CsScMnCl6 (P312)

CsScMnCl6 was built from CsScMnBr6 (P312) by replacing Br by Cl.

The geometry is from HSE06 (VASP, 500 eV cutoff) under symmetry constraints. Single-point runs followed with MS1 (VASP). Values from r2SCAN (VASP) and the machine-learned potential PET-OMat-S follow a separate relaxation.

Computing times, on virtual CPUs of a shared Intel Xeon server
Method | k-points | One run
HSE06 (VASP) | 3×3×2 | not given
r2SCAN (VASP) | 4×4×3 | not given
MS1 (VASP) | 4×4×3 | not given
HSE06+BSE (VASP) | 4×4×3 | not given
PET-OMat-S | n/a | under 1 s on 1 CPU
PBEsol+DMFT (w2dynamics) | 6×6×4 | 14 min on 8 CPUs
One run is the wall time to compute the 9-atom cell from scratch, at fixed geometry with those k-points, plus any analysis of its bands, orbitals and charges, which differs between methods. Semilocal runs correct the energies, forces and stresses of HSE06 (VASP) for a coarse k-mesh, and a single run's time leaves them out. The time of a method with +BSE in its name includes its semilocal bands and screening, but not the run whose gap it borrows. DMFT's k-points and times are for primitive cells, which can have fewer atoms, and one run covers its bands and all the iterations of its loop.

The formation energy's elemental references include antiferromagnetic fcc Mn. MS1 is a meta-GGA “made simple”, with one fitted parameter. MS1 typically makes a semiconductor's gap 0.6 eV too narrow. The HSE06 k-mesh is coarse, which can put its gap about 0.05 eV off. The spins were started parallel, and another order may lie lower.

Property | Method and value
Band gap (eV) | HSE06 gives 4.69, r2SCAN gives 3.11, MS1 gives 3.26
Formation energy (eV/atom) | HSE06 gives −2.078, r2SCAN gives −2.163, PET-OMat-S gives −1.989
Spin moment per atom (μB) | HSE06 gives 0.56, r2SCAN gives 0.56, MS1 gives 0.56
Volume per atom (Å³) | HSE06 gives 32.83, r2SCAN gives 32.33, PET-OMat-S gives 33.04
Bulk modulus (GPa) | PET-OMat-S gives 15

Dynamical mean-field theory (PBEsol+DMFT in w2dynamics; U = 6.8 eV and J = 0.76 eV on Mn d; a static U of 4 eV on Cl p) describes the paramagnet at 600 K. Such results depend on U and J, and a gap is typically 0.6 eV off. The paramagnet is an insulator, whose states are 40% Mn d just below the gap and 0% just above. It has a gap of about 3.3 eV and unscreened d moments of up to 4.9 μB. Excitons were added by the Bethe-Salpeter equation (HSE06+BSE, in VASP), on r2SCAN bands moved rigidly to the gap of HSE06. In tests, such excitons' binding energies lay 10 to 90% above those of published calculations. The ions are held still. In a polar crystal their screening weakens the real binding, at times severalfold if it is well under 1 eV. In a magnet the binding energy is rough, and excitons that flip a spin are left out. The equation's k-mesh and limited bands can put its refractive index 5% off, or 10% near the absorption edge. HSE06's gap is often 1 to 3 eV too narrow in a wide-gap crystal, and about 1 eV in a thin film, which puts the excitons too low by as much, and an index up to 15% too high. In HSE06+BSE, the lowest direct exciton's binding energy is 1.69 eV, the lowest bright exciton's energy is 3.35 eV and the mean refractive index at 589 nm is 1.73. The binding energy counts from the smallest direct gap, and that exciton is dark or weak.

At 0 K, PET-OMat-S finds no imaginary vibration in a supercell of 72 atoms.

data_CsScMnCl6
_symmetry_space_group_name_H-M 'P312'
_symmetry_Int_Tables_number 149
_cell_length_a 6.614
_cell_length_b 6.614
_cell_length_c 7.799
_cell_angle_alpha 90
_cell_angle_beta 90
_cell_angle_gamma 120
loop_
_atom_site_label
_atom_site_fract_x
_atom_site_fract_y
_atom_site_fract_z
Sc1 0.6667 0.3333 0.5
Mn1 0.3333 0.6667 0.5
Cl1 0.6255 0.0057 0.3153
Cs1 0 0 0

Cs has 6 Cl at 3.50 Å; Sc has 6 Cl at 2.50 Å; Mn has 6 Cl at 2.55 Å.